Relaxed structures: Sr3Zn3Al

One point defect at a time was put into Sr3Zn3Al: Zn vacancy (next to 2 Zn); Zn vacancy (next to 1 Al and 1 Zn); Sr vacancy (15-fold site). The perfect cell has 28 atoms. Its lattice was held, and the atoms relaxed.

Sr3Zn3Al (P-1), relaxed in r2SCAN:
{"group": "P-1", "cell": {"a": 4.687, "b": 6.195, "c": 14.9, "alpha": 87.25, "beta": 80.95, "gamma": 67.77}, "sites": [["Al", "2i", 0.3492, 0.905, 0.4], ["Sr", "2i", 0.0301, 0.7106, 0.2352], ["Sr", "2i", 0.1813, 0.7133, 0.9212], ["Sr", "2i", 0.3502, 0.6867, 0.6106], ["Zn", "2i", 0.0987, 0.2617, 0.5395], ["Zn", "2i", 0.3348, 0.101, 0.2377], ["Zn", "2i", 0.4828, 0.105, 0.9207]]}

Sr3Zn3Al (P-1), relaxed in PBEsol:
{"group": "P-1", "cell": {"a": 4.631, "b": 6.131, "c": 14.644, "alpha": 87.17, "beta": 80.9, "gamma": 67.81}, "sites": [["Al", "2i", 0.3448, 0.9106, 0.4047], ["Sr", "2i", 0.0291, 0.7153, 0.235], ["Sr", "2i", 0.1817, 0.7112, 0.9213], ["Sr", "2i", 0.3508, 0.6812, 0.6135], ["Zn", "2i", 0.0932, 0.2732, 0.538], ["Zn", "2i", 0.3318, 0.1088, 0.2384], ["Zn", "2i", 0.4817, 0.106, 0.9205]]}

Sr3Zn3Al (P-1), relaxed in r2SCAN+D4:
{"group": "P-1", "cell": {"a": 4.675, "b": 6.164, "c": 14.856, "alpha": 87.2, "beta": 80.95, "gamma": 67.71}, "sites": [["Al", "2i", 0.3455, 0.9051, 0.4005], ["Sr", "2i", 0.0245, 0.7094, 0.2354], ["Sr", "2i", 0.1845, 0.7128, 0.9211], ["Sr", "2i", 0.3524, 0.6866, 0.611], ["Zn", "2i", 0.0992, 0.264, 0.5391], ["Zn", "2i", 0.3266, 0.1008, 0.2379], ["Zn", "2i", 0.4911, 0.1056, 0.9206]]}

A neutral Zn vacancy (next to 2 Zn) in Sr3Zn3Al (P-1), 28-atom cell, relaxed in r2SCAN:
27
Lattice="-5.7342 2.3436 0.0112 5.7342 7.0308 -0.0112 -0.2142 -2.3436 -14.713" pbc="T T T"
Zn 0.391 0.02 -13.589
Sr -1.882 2.365 -13.555
Sr 3.944 4.671 -13.528
Zn 0.544 4.685 -13.374
Sr 1.475 2.302 -11.254
Sr -4.232 0.032 -11.237
Zn -0.775 -0.003 -11.223
Zn -0.786 4.672 -11.185
Sr -1.952 2.346 -8.973
Sr 3.774 4.675 -9.022
Al 0.385 -0.014 -8.823
Al 0.406 4.685 -8.834
Zn 1.343 2.335 -7.94
Zn 1.387 7.026 -7.921
Zn -1.614 -0.003 -6.785
Zn -1.61 4.683 -6.771
Al -0.638 2.341 -5.879
Al -0.621 7.032 -5.934
Sr -4.008 2.36 -5.713
Sr 1.722 4.665 -5.741
Zn 0.713 7.011 -3.644
Zn 0.519 2.382 -3.474
Sr 4.117 6.993 -3.475
Sr -1.729 4.726 -3.447
Sr -4.099 2.227 -1.155
Zn -0.609 2.339 -1.174
Sr 1.466 4.85 -1.164

A neutral Zn vacancy (next to 2 Zn) in Sr3Zn3Al (P-1), 28-atom cell, relaxed in PBEsol:
27
Lattice="-5.6765 2.3156 0.0148 5.6765 6.9467 -0.0148 -0.2022 -2.3156 -14.4584" pbc="T T T"
Zn 0.414 0.015 -13.35
Sr -1.854 2.333 -13.326
Sr 3.901 4.621 -13.309
Zn 0.533 4.631 -13.185
Sr -4.204 0.03 -11.052
Sr 1.449 2.28 -11.068
Zn -0.788 -0.003 -11.02
Zn -0.805 4.616 -10.996
Sr -1.947 2.313 -8.856
Sr 3.717 4.621 -8.906
Al 0.366 -0.018 -8.609
Al 0.383 4.63 -8.626
Zn 1.405 2.307 -7.784
Zn 1.438 6.943 -7.766
Zn -1.655 -0.004 -6.677
Zn -1.647 4.628 -6.678
Al -0.592 6.949 -5.881
Al -0.603 2.311 -5.833
Sr -3.939 2.33 -5.565
Sr 1.728 4.612 -5.601
Zn 0.713 6.929 -3.546
Zn 0.556 2.351 -3.424
Sr -1.686 4.672 -3.379
Sr 4.087 6.911 -3.408
Zn -0.611 2.315 -1.156
Sr -4.046 2.217 -1.13
Sr 1.48 4.769 -1.139

A neutral Zn vacancy (next to 2 Zn) in Sr3Zn3Al (P-1), 28-atom cell, relaxed in r2SCAN+D4:
27
Lattice="-5.704 2.3377 0.0133 5.704 7.0131 -0.0133 -0.2076 -2.3377 -14.6692" pbc="T T T"
Zn 0.397 0.02 -13.548
Sr -1.87 2.362 -13.517
Sr 3.929 4.658 -13.494
Zn 0.548 4.672 -13.336
Sr -4.199 0.031 -11.201
Zn -0.764 -0.003 -11.188
Sr 1.479 2.296 -11.219
Zn -0.776 4.659 -11.15
Sr -1.94 2.339 -8.951
Sr 3.756 4.664 -9.002
Al 0.385 -0.015 -8.789
Al 0.405 4.672 -8.8
Zn 1.353 2.329 -7.911
Zn 1.393 7.008 -7.893
Zn -1.616 -0.003 -6.769
Zn -1.613 4.671 -6.757
Al -0.632 2.335 -5.869
Al -0.617 7.014 -5.922
Sr -3.984 2.353 -5.687
Sr 1.714 4.654 -5.718
Zn 0.707 6.993 -3.631
Zn 0.516 2.377 -3.467
Sr 4.094 6.973 -3.466
Sr -1.726 4.717 -3.435
Sr -4.074 2.219 -1.151
Zn -0.607 2.332 -1.172
Sr 1.461 4.84 -1.161

A neutral Zn vacancy (next to 1 Al and 1 Zn) in Sr3Zn3Al (P-1), 28-atom cell, relaxed in r2SCAN:
27
Lattice="-5.7342 2.3436 0.0112 5.7342 7.0308 -0.0112 -0.2142 -2.3436 -14.713" pbc="T T T"
Sr 3.88 4.723 -13.565
Zn 0.416 -0.018 -13.535
Sr -1.845 2.302 -13.527
Zn 0.436 4.696 -13.494
Sr 1.47 2.308 -11.262
Sr -4.269 0.019 -11.233
Zn -0.78 -0.013 -11.216
Zn -0.778 4.679 -11.211
Sr 3.718 4.68 -9.118
Sr -1.944 2.344 -8.997
Al 0.378 -0.041 -8.778
Al 0.366 4.713 -8.78
Zn 1.358 2.33 -7.922
Zn 1.465 7.04 -7.923
Zn -1.648 0.015 -6.796
Zn -1.675 4.687 -6.806
Al -0.589 7.048 -6.147
Al -0.623 2.353 -5.888
Sr -3.978 2.351 -5.683
Sr 1.724 4.692 -5.742
Zn 0.547 2.378 -3.504
Sr -1.619 4.836 -3.466
Sr 4.234 6.88 -3.474
Zn -0.627 2.326 -1.22
Sr -4.059 2.363 -1.121
Sr 1.605 4.671 -1.099
Zn -0.719 7.038 -0.969

A neutral Zn vacancy (next to 1 Al and 1 Zn) in Sr3Zn3Al (P-1), 28-atom cell, relaxed in PBEsol:
27
Lattice="-5.6765 2.3156 0.0148 5.6765 6.9467 -0.0148 -0.2022 -2.3156 -14.4584" pbc="T T T"
Zn 0.423 -0.016 -13.308
Sr -1.822 2.279 -13.3
Zn 0.46 4.64 -13.264
Sr 3.85 4.663 -13.338
Sr 1.452 2.282 -11.07
Sr -4.233 0.018 -11.041
Zn -0.79 -0.013 -11.014
Zn -0.791 4.622 -11.013
Sr 3.667 4.624 -8.985
Sr -1.936 2.313 -8.873
Al 0.365 -0.039 -8.579
Al 0.348 4.653 -8.579
Zn 1.408 2.302 -7.77
Zn 1.498 6.953 -7.777
Zn -1.665 0.014 -6.684
Zn -1.709 4.629 -6.7
Al -0.568 6.959 -6.058
Al -0.592 2.326 -5.836
Sr 1.726 4.644 -5.599
Sr -3.914 2.313 -5.537
Zn 0.571 2.349 -3.454
Sr -1.591 4.77 -3.408
Sr 4.196 6.81 -3.413
Zn -0.632 2.307 -1.196
Sr -4.013 2.342 -1.103
Sr 1.605 4.61 -1.084
Zn -0.694 6.953 -0.987

A neutral Zn vacancy (next to 1 Al and 1 Zn) in Sr3Zn3Al (P-1), 28-atom cell, relaxed in r2SCAN+D4:
27
Lattice="-5.704 2.3377 0.0133 5.704 7.0131 -0.0133 -0.2076 -2.3377 -14.6692" pbc="T T T"
Zn 0.421 -0.019 -13.494
Sr -1.833 2.296 -13.487
Zn 0.442 4.684 -13.452
Sr 3.863 4.71 -13.525
Sr -4.235 0.019 -11.197
Zn -0.769 -0.012 -11.18
Sr 1.474 2.302 -11.227
Zn -0.767 4.666 -11.175
Sr 3.702 4.668 -9.097
Sr -1.931 2.338 -8.974
Al 0.379 -0.04 -8.747
Al 0.367 4.7 -8.749
Zn 1.366 2.324 -7.895
Zn 1.465 7.022 -7.897
Zn -1.645 0.015 -6.779
Zn -1.674 4.676 -6.789
Al -0.585 7.03 -6.129
Al -0.617 2.348 -5.878
Sr -3.955 2.343 -5.656
Sr 1.715 4.683 -5.719
Zn 0.544 2.373 -3.497
Sr -1.614 4.827 -3.458
Sr 4.205 6.861 -3.468
Zn -0.626 2.319 -1.217
Sr -4.035 2.355 -1.119
Sr 1.597 4.661 -1.098
Zn -0.715 7.021 -0.971

A neutral Sr vacancy (15-fold site) in Sr3Zn3Al (P-1), 28-atom cell, relaxed in r2SCAN:
27
Lattice="-5.7342 2.3436 0.0112 5.7342 7.0308 -0.0112 -0.2142 -2.3436 -14.713" pbc="T T T"
Sr 4.055 4.682 -13.578
Zn 0.549 -0.005 -13.535
Sr -1.737 2.398 -13.468
Zn 0.586 4.702 -13.484
Zn -0.518 0.086 -11.269
Zn -0.757 4.791 -11.221
Sr -3.981 -0.101 -11.12
Sr 1.645 2.624 -10.898
Sr -1.926 2.416 -8.987
Al 0.099 -0.4 -8.829
Al -0.478 5.773 -8.821
Zn 1.59 7.144 -7.89
Zn 1.115 1.873 -7.767
Zn -1.718 -0.04 -6.859
Zn -1.801 4.637 -6.781
Sr 1.668 4.564 -6.151
Al -0.665 6.987 -6.228
Al -0.721 2.288 -5.861
Sr -4.038 2.234 -5.558
Zn 0.519 2.345 -3.516
Sr -1.685 4.724 -3.505
Zn 0.674 6.886 -3.506
Sr 4.1 6.858 -3.539
Zn -0.531 2.331 -1.167
Sr -3.987 2.304 -1.144
Sr 1.7 4.657 -1.129
Zn -0.545 6.987 -1.144

A neutral Sr vacancy (15-fold site) in Sr3Zn3Al (P-1), 28-atom cell, relaxed in PBEsol:
27
Lattice="-5.6765 2.3156 0.0148 5.6765 6.9467 -0.0148 -0.2022 -2.3156 -14.4584" pbc="T T T"
Sr 4.023 4.621 -13.351
Zn 0.584 -0.02 -13.297
Zn 0.595 4.634 -13.268
Sr -1.708 2.341 -13.247
Zn -0.551 0.036 -11.067
Zn -0.762 4.728 -11.026
Sr -3.932 -0.141 -10.915
Sr 1.612 2.541 -10.787
Sr -1.882 2.391 -8.86
Al -0.577 5.842 -8.67
Al 0.079 -0.412 -8.643
Zn 1.174 1.865 -7.673
Zn 1.606 7.066 -7.728
Zn -1.71 -0.042 -6.702
Zn -1.799 4.581 -6.658
Sr 1.658 4.509 -6.044
Al -0.638 6.915 -6.044
Al -0.694 2.264 -5.785
Sr -3.977 2.234 -5.433
Zn 0.559 2.337 -3.464
Zn 0.664 6.801 -3.488
Sr 4.062 6.795 -3.454
Sr -1.66 4.662 -3.425
Sr -3.942 2.275 -1.121
Zn -0.532 2.305 -1.147
Sr 1.697 4.597 -1.116
Zn -0.537 6.898 -1.129

A neutral Sr vacancy (15-fold site) in Sr3Zn3Al (P-1), 28-atom cell, relaxed in r2SCAN+D4:
27
Lattice="-5.704 2.3377 0.0133 5.704 7.0131 -0.0133 -0.2076 -2.3377 -14.6692" pbc="T T T"
Zn 0.559 -0.005 -13.495
Sr 4.042 4.67 -13.536
Sr -1.723 2.392 -13.427
Zn 0.595 4.689 -13.443
Zn -0.503 0.087 -11.236
Zn -0.746 4.781 -11.185
Sr -3.939 -0.108 -11.077
Sr 1.649 2.623 -10.863
Sr -1.911 2.411 -8.967
Al 0.095 -0.409 -8.802
Al -0.491 5.783 -8.796
Zn 1.59 7.126 -7.861
Zn 1.118 1.863 -7.749
Zn -1.706 -0.042 -6.833
Zn -1.796 4.622 -6.764
Al -0.66 6.968 -6.195
Sr 1.658 4.549 -6.137
Al -0.717 2.281 -5.847
Sr -4.018 2.23 -5.535
Zn 0.518 2.344 -3.509
Sr -1.687 4.71 -3.494
Sr 4.071 6.842 -3.529
Zn 0.662 6.863 -3.51
Zn -0.529 2.324 -1.165
Sr -3.962 2.296 -1.139
Sr 1.695 4.647 -1.128
Zn -0.544 6.97 -1.144
